Relaxed structures: Ge3Si3N8

One point defect at a time was put into Ge3Si3N8: N vacancy (next to 3 Si); Si vacancy; Ge interstitial. The perfect cell has 28 atoms. Its lattice was held, and the atoms relaxed.

Ge3Si3N8 (P-6), relaxed in PBEsol (GPAW):
{"group": "P-6", "cell": {"a": 7.864, "c": 3.006}, "sites": [["Ge", "3j", 0.1684, 0.399, 0], ["N", "1c", "1/3", "2/3", 0], ["N", "1f", "2/3", "1/3", 0.5], ["N", "3j", 0.3468, 0.3082, 0], ["N", "3k", 0.0148, 0.3123, 0.5], ["Si", "3k", 0.4138, 0.2404, 0.5]]}

A neutral N vacancy (next to 3 Si) in Ge3Si3N8 (P-6), 28-atom cell, spin-polarized, relaxed in PBEsol (GPAW):
{"group": "P-6", "cell": {"a": 7.864, "c": 6.012}, "sites": [["Ge", "6l", 0.1725, 0.3981, 0.2491], ["N", "1f", "2/3", "1/3", 0.5], ["N", "2h", "1/3", "2/3", 0.2495], ["N", "3j", 0.017, 0.3084, 0], ["N", "3k", 0.019, 0.3099, 0.5], ["N", "6l", 0.3547, 0.3099, 0.2492], ["Si", "3j", 0.4258, 0.2416, 0], ["Si", "3k", 0.4128, 0.2361, 0.5]]}

A neutral Ge interstitial in Ge3Si3N8 (P-6), 28-atom cell, relaxed in PBEsol (GPAW):
{"group": "P3", "cell": {"a": 7.864, "c": 6.012}, "sites": [["Ge", "1a", 0, 0, 0.8645], ["Ge", "3d", 0.1666, 0.3986, 0.6537], ["Ge", "3d", 0.1669, 0.3987, 0.158], ["N", "1b", "1/3", "2/3", 0.1553], ["N", "1b", "1/3", "2/3", 0.6531], ["N", "1c", "2/3", "1/3", 0.4112], ["N", "1c", "2/3", "1/3", 0.9133], ["N", "3d", 0.0114, 0.32, 0.9058], ["N", "3d", 0.012, 0.3132, 0.4057], ["N", "3d", 0.3541, 0.3176, 0.1605], ["N", "3d", 0.355, 0.3174, 0.662], ["Si", "3d", 0.4148, 0.2426, 0.4101], ["Si", "3d", 0.4188, 0.2472, 0.9118]]}
